Relaxed structures: Li2RhO2F

In Li2RhO2F, every Li atom was replaced by Na, K or Ag. Each began in the structure of Li2RhO2F, and the atoms and the lattice relaxed within its symmetry.

Li2RhO2F (P-3m1), relaxed in SOGGA11 (VASP):
{"group": "P-3m1", "cell": {"a": 2.964, "c": 6.894}, "sites": [["F", "1b", 0, 0, 0.5], ["Li", "2d", "1/3", "2/3", 0.3364], ["O", "2d", "1/3", "2/3", 0.8376], ["Rh", "1a", 0, 0, 0]]}

Li2RhO2F (P-3m1), relaxed in r2SCAN+D3(BJ) (our DFT code):
{"group": "P-3m1", "cell": {"a": 2.987, "c": 6.933}, "sites": [["F", "1b", 0, 0, 0.5], ["Li", "2d", "1/3", "2/3", 0.3413], ["O", "2d", "1/3", "2/3", 0.8401], ["Rh", "1a", 0, 0, 0]]}

Li2RhO2F (P-3m1), relaxed in HSE06 (our DFT code):
{"group": "P-3m1", "cell": {"a": 2.989, "c": 7.028}, "sites": [["F", "1b", 0, 0, 0.5], ["Li", "2d", "1/3", "2/3", 0.3396], ["O", "2d", "1/3", "2/3", 0.8451], ["Rh", "1a", 0, 0, 0]]}

Li2RhO2F (P-3m1), relaxed in optB88-vdW (SIESTA):
{"group": "P-3m1", "cell": {"a": 3.046, "c": 7.065}, "sites": [["F", "1b", 0, 0, 0.5], ["Li", "2d", "1/3", "2/3", 0.3393], ["O", "2d", "1/3", "2/3", 0.843], ["Rh", "1a", 0, 0, 0]]}

Na2RhO2F (P-3m1), relaxed in r2SCAN (our DFT code):
{"group": "P-3m1", "cell": {"a": 3.137, "c": 7.798}, "sites": [["F", "1b", 0, 0, 0.5], ["Na", "2d", "1/3", "2/3", 0.3254], ["O", "2d", "1/3", "2/3", 0.8698], ["Rh", "1a", 0, 0, 0]]}

Na2RhO2F (P-3m1), relaxed in PBEsol (our DFT code):
{"group": "P-3m1", "cell": {"a": 3.144, "c": 7.79}, "sites": [["F", "1b", 0, 0, 0.5], ["Na", "2d", "1/3", "2/3", 0.3236], ["O", "2d", "1/3", "2/3", 0.8737], ["Rh", "1a", 0, 0, 0]]}

Na2RhO2F (P-3m1), relaxed in SOGGA11 (VASP):
{"group": "P-3m1", "cell": {"a": 3.2, "c": 8.211}, "sites": [["F", "1b", 0, 0, 0.5], ["Na", "2d", "1/3", "2/3", 0.3165], ["O", "2d", "1/3", "2/3", 0.8804], ["Rh", "1a", 0, 0, 0]]}

Na2RhO2F (P-3m1), relaxed in r2SCAN+D3(BJ) (our DFT code):
{"group": "P-3m1", "cell": {"a": 3.124, "c": 7.735}, "sites": [["F", "1b", 0, 0, 0.5], ["Na", "2d", "1/3", "2/3", 0.326], ["O", "2d", "1/3", "2/3", 0.8686], ["Rh", "1a", 0, 0, 0]]}

Na2RhO2F (P-3m1), relaxed in HSE06 (our DFT code):
{"group": "P-3m1", "cell": {"a": 3.121, "c": 7.887}, "sites": [["F", "1b", 0, 0, 0.5], ["Na", "2d", "1/3", "2/3", 0.3246], ["O", "2d", "1/3", "2/3", 0.8725], ["Rh", "1a", 0, 0, 0]]}

Na2RhO2F (P-3m1), relaxed in optB88-vdW (SIESTA):
{"group": "P-3m1", "cell": {"a": 3.18, "c": 7.869}, "sites": [["F", "1b", 0, 0, 0.5], ["Na", "2d", "1/3", "2/3", 0.325], ["O", "2d", "1/3", "2/3", 0.8702], ["Rh", "1a", 0, 0, 0]]}

K2RhO2F (P-3m1), relaxed in SOGGA11 (VASP):
{"group": "P-3m1", "cell": {"a": 3.364, "c": 9.549}, "sites": [["F", "1b", 0, 0, 0.5], ["K", "2d", "1/3", "2/3", 0.3023], ["O", "2d", "1/3", "2/3", 0.9069], ["Rh", "1a", 0, 0, 0]]}

K2RhO2F (P-3m1), relaxed in r2SCAN+D3(BJ) (our DFT code):
{"group": "P-3m1", "cell": {"a": 3.249, "c": 8.995}, "sites": [["F", "1b", 0, 0, 0.5], ["K", "2d", "1/3", "2/3", 0.3098], ["O", "2d", "1/3", "2/3", 0.8961], ["Rh", "1a", 0, 0, 0]]}

K2RhO2F (P-3m1), relaxed in HSE06 (our DFT code):
{"group": "P-3m1", "cell": {"a": 3.245, "c": 9.109}, "sites": [["F", "1b", 0, 0, 0.5], ["K", "2d", "1/3", "2/3", 0.3095], ["O", "2d", "1/3", "2/3", 0.8979], ["Rh", "1a", 0, 0, 0]]}

K2RhO2F (P-3m1), relaxed in optB88-vdW (SIESTA):
{"group": "P-3m1", "cell": {"a": 3.309, "c": 9.015}, "sites": [["F", "1b", 0, 0, 0.5], ["K", "2d", "1/3", "2/3", 0.3103], ["O", "2d", "1/3", "2/3", 0.8958], ["Rh", "1a", 0, 0, 0]]}

Ag2RhO2F (P-3m1), unstable to distortion according to a learned potential, relaxed in PBEsol (our DFT code):
{"group": "P-3m1", "cell": {"a": 3.018, "c": 9.459}, "sites": [["Ag", "2d", "1/3", "2/3", 0.3187], ["F", "1b", 0, 0, 0.5], ["O", "2d", "1/3", "2/3", 0.8903], ["Rh", "1a", 0, 0, 0]]}

Ag2RhO2F (P-3m1), unstable to distortion according to a learned potential, relaxed in SOGGA11 (VASP):
{"group": "P-3m1", "cell": {"a": 3.1, "c": 9.747}, "sites": [["Ag", "2d", "1/3", "2/3", 0.3115], ["F", "1b", 0, 0, 0.5], ["O", "2d", "1/3", "2/3", 0.8981], ["Rh", "1a", 0, 0, 0]]}

Ag2RhO2F (P-3m1), unstable to distortion according to a learned potential, relaxed in r2SCAN+D3(BJ) (our DFT code):
{"group": "P-3m1", "cell": {"a": 3.05, "c": 9.219}, "sites": [["Ag", "2d", "1/3", "2/3", 0.3164], ["F", "1b", 0, 0, 0.5], ["O", "2d", "1/3", "2/3", 0.8861], ["Rh", "1a", 0, 0, 0]]}

Ag2RhO2F (P-3m1), unstable to distortion according to a learned potential, relaxed in HSE06 (our DFT code):
{"group": "P-3m1", "cell": {"a": 3.083, "c": 9.202}, "sites": [["Ag", "2d", "1/3", "2/3", 0.3143], ["F", "1b", 0, 0, 0.5], ["O", "2d", "1/3", "2/3", 0.8892], ["Rh", "1a", 0, 0, 0]]}

Ag2RhO2F (P-3m1), unstable to distortion according to a learned potential, relaxed in optB88-vdW (SIESTA):
{"group": "P-3m1", "cell": {"a": 3.11, "c": 9.364}, "sites": [["Ag", "2d", "1/3", "2/3", 0.318], ["F", "1b", 0, 0, 0.5], ["O", "2d", "1/3", "2/3", 0.8889], ["Rh", "1a", 0, 0, 0]]}
